Relaxed structures: CaZnGe

Films of CaZnGe with (10-10) faces were cut to different thicknesses. Each has the bulk's composition, and bare surfaces. Indices refer to the conventional cell of the ordered crystal (P-62m). The in-plane lattice was held at the bulk's, and all atoms relaxed.

CaZnGe (P-62m), relaxed in PBEsol:
{"group": "P-62m", "cell": {"a": 6.881, "c": 4.344}, "sites": [["Ca", "3f", 0, 0.4276, 0], ["Ge", "1a", 0, 0, 0], ["Ge", "2d", "1/3", "2/3", 0.5], ["Zn", "3g", 0, 0.7514, 0.5]]}

CaZnGe (P-62m), relaxed in r2SCAN+SOC:
{"group": "P-62m", "cell": {"a": 6.955, "c": 4.371}, "sites": [["Ca", "3f", 0, 0.4255, 0], ["Ge", "1a", 0, 0, 0], ["Ge", "2d", "1/3", "2/3", 0.5], ["Zn", "3g", 0, 0.748, 0.5]]}

The (10-10) surface of CaZnGe (P-62m), 6.0 Å film, relaxed in r2SCAN:
9
Lattice="6.9555 0 0 0 4.3717 0 0 0 18.096" pbc="T T F"
Ca 5.057 0 6.421
Ge 6.932 2.186 6.908
Zn 2.403 2.186 7.707
Ca 0.535 0 9.048
Ge 3.603 0 9.048
Zn 5.332 2.186 9.048
Zn 2.403 2.186 10.389
Ge 6.932 2.186 11.188
Ca 5.057 0 11.675

The (10-10) surface of CaZnGe (P-62m), 6.0 Å film, relaxed in PBEsol:
9
Lattice="6.8807 0 0 0 4.3445 0 0 0 18.096" pbc="T T F"
Ca 4.958 0 6.44
Ge 6.863 2.172 6.912
Zn 2.42 2.172 7.714
Ca 0.538 0 9.048
Ge 3.573 0 9.048
Zn 5.252 2.172 9.048
Zn 2.42 2.172 10.382
Ge 6.863 2.172 11.184
Ca 4.958 0 11.656

The (10-10) surface of CaZnGe (P-62m), 11.9 Å film, relaxed in r2SCAN:
18
Lattice="6.9555 0 0 0 4.3717 0 0 0 24.0551" pbc="T T F"
Ca 5.109 0 6.392
Ge 6.934 2.186 6.915
Zn 2.365 2.186 7.832
Ge 3.536 0 8.916
Zn 5.279 2.186 8.927
Ca 0.512 0 8.957
Zn 2.622 2.186 10.566
Ge 0 2.186 11.026
Ca 4.944 0 11.538
Ca 1.466 0 12.517
Ge 3.477 2.186 13.029
Zn 6.1 2.186 13.489
Ge 0.058 0 15.139
Ca 3.99 0 15.098
Zn 1.801 2.186 15.128
Zn 5.843 2.186 16.223
Ge 3.456 2.186 17.14
Ca 1.631 0 17.663

The (10-10) surface of CaZnGe (P-62m), 11.9 Å film, relaxed in PBEsol:
18
Lattice="6.8807 0 0 0 4.3445 0 0 0 24.0551" pbc="T T F"
Ca 4.981 0 6.451
Ge 6.847 2.172 6.933
Zn 2.368 2.172 7.835
Ca 0.499 0 8.97
Ge 3.499 0 8.987
Zn 5.199 2.172 8.963
Zn 2.631 2.172 10.567
Ge 0.018 2.172 11.022
Ca 4.923 0 11.574
Ca 1.483 0 12.481
Ge 3.458 2.172 13.033
Zn 6.071 2.172 13.488
Ge 0.058 0 15.068
Ca 3.939 0 15.085
Zn 1.758 2.172 15.092
Zn 5.808 2.172 16.22
Ge 3.406 2.172 17.122
Ca 1.54 0 17.604

The (10-10) surface of CaZnGe (P-62m), 17.9 Å film, relaxed in r2SCAN:
27
Lattice="6.9555 0 0 0 4.3717 0 0 0 30.0141" pbc="T T F"
Ca 5.099 0 6.355
Ge 6.95 2.186 6.863
Zn 2.393 2.186 7.771
Ca 0.522 0 8.913
Ge 3.546 0 8.894
Zn 5.29 2.186 8.886
Zn 2.608 2.186 10.515
Ge 0.001 2.186 10.973
Ca 4.964 0 11.517
Ca 1.452 0 12.452
Ge 3.465 2.186 12.981
Zn 6.083 2.186 13.466
Ca 3.975 0 15.007
Ge 6.931 0 15.007
Zn 1.726 2.186 15.007
Zn 6.083 2.186 16.548
Ge 3.465 2.186 17.033
Ca 1.452 0 17.562
Ca 4.964 0 18.497
Ge 0.001 2.186 19.041
Zn 2.608 2.186 19.499
Ca 0.522 0 21.101
Ge 3.546 0 21.12
Zn 5.29 2.186 21.128
Zn 2.393 2.186 22.244
Ge 6.95 2.186 23.151
Ca 5.099 0 23.659

The (10-10) surface of CaZnGe (P-62m), 17.9 Å film, relaxed in PBEsol:
27
Lattice="6.8807 0 0 0 4.3445 0 0 0 30.0141" pbc="T T F"
Ca 4.98 0 6.442
Ge 6.857 2.172 6.92
Zn 2.386 2.172 7.81
Ca 0.505 0 8.961
Ge 3.505 0 8.982
Zn 5.205 2.172 8.954
Zn 2.607 2.172 10.544
Ge 0.012 2.172 11.005
Ca 4.93 0 11.571
Ca 1.454 0 12.461
Ge 3.437 2.172 13.005
Zn 6.039 2.172 13.497
Ca 3.929 0 15.007
Ge 6.867 0 15.007
Zn 1.701 2.172 15.007
Zn 6.039 2.172 16.517
Ge 3.437 2.172 17.009
Ca 1.454 0 17.553
Ca 4.93 0 18.443
Ge 0.012 2.172 19.009
Zn 2.607 2.172 19.47
Ge 3.505 0 21.033
Ca 0.505 0 21.053
Zn 5.205 2.172 21.06
Zn 2.386 2.172 22.204
Ge 6.857 2.172 23.094
Ca 4.98 0 23.572

The (10-10) surface of CaZnGe (P-62m), 17.9 Å film, relaxed in r2SCAN+SOC:
27
Lattice="6.9554 0 0 0 4.3707 0 0 0 30.0141" pbc="T T F"
Ca 5.098 0 6.354
Ge 6.95 2.185 6.863
Zn 2.393 2.185 7.769
Ca 0.522 0 8.913
Ge 3.546 0 8.894
Zn 5.29 2.185 8.886
Zn 2.608 2.185 10.515
Ge 0.001 2.185 10.973
Ca 4.964 0 11.516
Ca 1.452 0 12.452
Ge 3.465 2.185 12.981
Zn 6.083 2.185 13.466
Ca 3.975 0 15.007
Ge 6.931 0 15.007
Zn 1.726 2.185 15.007
Zn 6.083 2.185 16.548
Ge 3.465 2.185 17.033
Ca 1.452 0 17.562
Ca 4.964 0 18.498
Ge 0.001 2.185 19.041
Zn 2.608 2.185 19.499
Ca 0.522 0 21.102
Ge 3.546 0 21.121
Zn 5.29 2.185 21.128
Zn 2.393 2.185 22.245
Ge 6.95 2.185 23.151
Ca 5.098 0 23.66
